Relaxed structures: Ga2Al2N3P

Films of Ga2Al2N3P with (11-20) faces were cut to different thicknesses. Each has the bulk's composition, and bare surfaces. Indices refer to the conventional cell of the ordered crystal (P3m1). The in-plane lattice was held at the bulk's, and all atoms relaxed.

The (11-20) surface of Ga2Al2N3P (P3m1), 5.0 Å film, relaxed in PBE (VASP):
24
Lattice="11.0432 0 0 0 5.7492 0 0 0 16.3193" pbc="T T F"
P 8.981 1.209 5.926
Ga 7.939 4.981 6.465
N 3.555 0.938 6.578
N 6.08 4.837 6.638
N 0.908 4.79 6.653
Al 0.093 0.676 6.758
Al 5.342 0.742 6.801
Ga 2.756 4.998 6.758
N 0.788 1.844 8.16
Ga 8.113 1.772 8.16
Ga 2.865 1.908 8.16
N 6.073 1.915 8.16
Al 0.395 3.751 8.16
N 3.548 3.78 8.16
Al 5.521 3.809 8.16
P 9.062 3.869 8.16
Al 5.342 0.742 9.518
Al 0.093 0.676 9.562
Ga 2.756 4.998 9.561
N 3.555 0.938 9.742
N 0.908 4.79 9.667
N 6.08 4.837 9.681
Ga 7.939 4.981 9.854
P 8.981 1.209 10.393

The (11-20) surface of Ga2Al2N3P (P3m1), 6.6 Å film, relaxed in PBE (VASP):
32
Lattice="11.0432 0 0 0 5.7492 0 0 0 17.979" pbc="T T F"
P 9.002 1.181 5.743
Ga 7.975 5.03 6.49
N 3.55 0.903 6.612
N 6.123 4.865 6.731
N 0.876 4.85 6.789
Al 0.023 0.712 6.853
Al 5.317 0.727 6.897
Ga 2.722 5.001 6.887
Ga 8.028 1.822 7.871
N 0.832 1.872 8.136
Ga 2.859 1.924 8.079
N 6.037 1.922 8.145
Al 5.507 3.798 8.134
Al 0.358 3.749 8.175
N 3.543 3.789 8.179
P 9.028 3.85 8.157
Al 0.358 0.874 9.804
N 3.543 0.914 9.8
Al 5.507 0.924 9.845
P 9.028 0.975 9.822
N 0.832 4.746 9.843
N 6.037 4.796 9.834
Ga 2.859 4.798 9.9
Ga 8.028 4.696 10.108
Ga 2.722 2.127 11.092
Al 0.023 3.586 11.126
Al 5.317 3.602 11.082
N 0.876 1.976 11.19
N 6.123 1.99 11.248
N 3.55 3.777 11.367
Ga 7.975 2.155 11.489
P 9.002 4.056 12.236

The (11-20) surface of Ga2Al2N3P (P3m1), 8.3 Å film, relaxed in PBE (VASP):
40
Lattice="11.0432 0 0 0 5.7492 0 0 0 19.6386" pbc="T T F"
P 8.994 1.212 5.732
Ga 7.931 5.034 6.357
N 3.542 0.929 6.645
N 6.094 4.868 6.727
N 0.873 4.865 6.801
Al 0.003 0.718 6.892
Al 5.307 0.735 6.922
Ga 2.714 5.024 6.883
Ga 8.038 1.822 7.875
P 9.039 3.855 7.958
N 0.822 1.882 8.211
Ga 2.859 1.919 8.152
N 6.039 1.924 8.194
Al 0.357 3.769 8.21
N 3.542 3.787 8.181
Al 5.493 3.808 8.163
Al 0.39 0.87 9.819
Al 5.482 0.943 9.819
N 3.52 0.953 9.819
P 9.017 0.97 9.819
N 0.896 4.717 9.819
Ga 7.962 4.696 9.819
Ga 2.92 4.769 9.819
N 5.973 4.766 9.819
N 0.822 1.882 11.428
N 6.039 1.924 11.444
Al 0.357 3.769 11.428
Ga 2.859 1.919 11.486
N 3.542 3.787 11.457
Al 5.493 3.808 11.475
P 9.039 3.855 11.681
Ga 8.038 1.822 11.764
Al 0.003 0.718 12.747
Al 5.307 0.735 12.717
N 0.873 4.865 12.837
Ga 2.714 5.024 12.755
N 6.094 4.868 12.912
N 3.542 0.929 12.993
Ga 7.931 5.034 13.281
P 8.994 1.212 13.906
